Tetragonal Au4Ag from first principles

The starting structure is a calculated one from the Alexandria database (agm003194877).

How was it computed?
Structure relaxed by r2SCAN in our DFT code. Relaxed separately: PBEsol (our DFT code) and the machine-learned potential PET-MAD-S 1.6.

Computing times, on virtual CPUs of a shared AMD EPYC server
Method | k-points | One run
r2SCAN (our DFT code) | 11×11×11 | 88 s on 1 CPU
r2SCAN (VASP) | 11×11×11 | not given
PBEsol (our DFT code) | 11×11×11 | 55 s on 1 CPU
r2SCAN-L (VASP) | 11×11×11 | not given
r2SCAN+SOC (our DFT code) | 11×11×11 | 1.9 min on 2 CPUs
HSE06 (our DFT code) | 10×10×10 | 44 s on 12 CPUs
PET-MAD-S 1.6 | n/a | under 1 s on 1 CPU
One run is the wall time to compute the 5-atom cell from scratch, at fixed geometry with those k-points, plus any analysis of its bands, orbitals and charges, which differs between methods.

The density of states is a broadened average over interpolated bands, and can be 20% or more from the value at the Fermi level itself. The k-mesh alone can make changes of about 3% in the density of states, so its trend here is hardly resolved.

What does the calculation predict?
Property | Method and value
Formation energy (eV/atom) | r2SCAN gives −0.046, PBEsol gives −0.034, PET-MAD-S 1.6 gives −0.020
Bulk modulus (GPa) | PBEsol gives 163, PET-MAD-S 1.6 gives 116
Density of states within 0.4 eV of E_F (states/eV per atom) | r2SCAN gives 0.26, PBEsol gives 0.27
Shear modulus (GPa) | PBEsol gives 29, PET-MAD-S 1.6 gives 24

What has been measured?
A sample of this composition has been made, with a cell that fits Fm-3m (McKeehan, 1922).

What is known of its stability?
At 0 K, PBEsol finds no imaginary vibration at the zone centre.

Where are the atoms?
The crystal is tetragonal (I4/m). Its primitive cell in extended XYZ format, in Å:
5
Lattice="-3.2499 3.2499 2.0682 3.2499 -3.2499 2.0682 3.2499 3.2499 -2.0682" pbc="T T T"
Ag 0 0 0
Au 2.599 1.303 0
Au 0.651 1.947 2.068
Au 1.303 3.901 0
Au 1.947 -0.651 2.068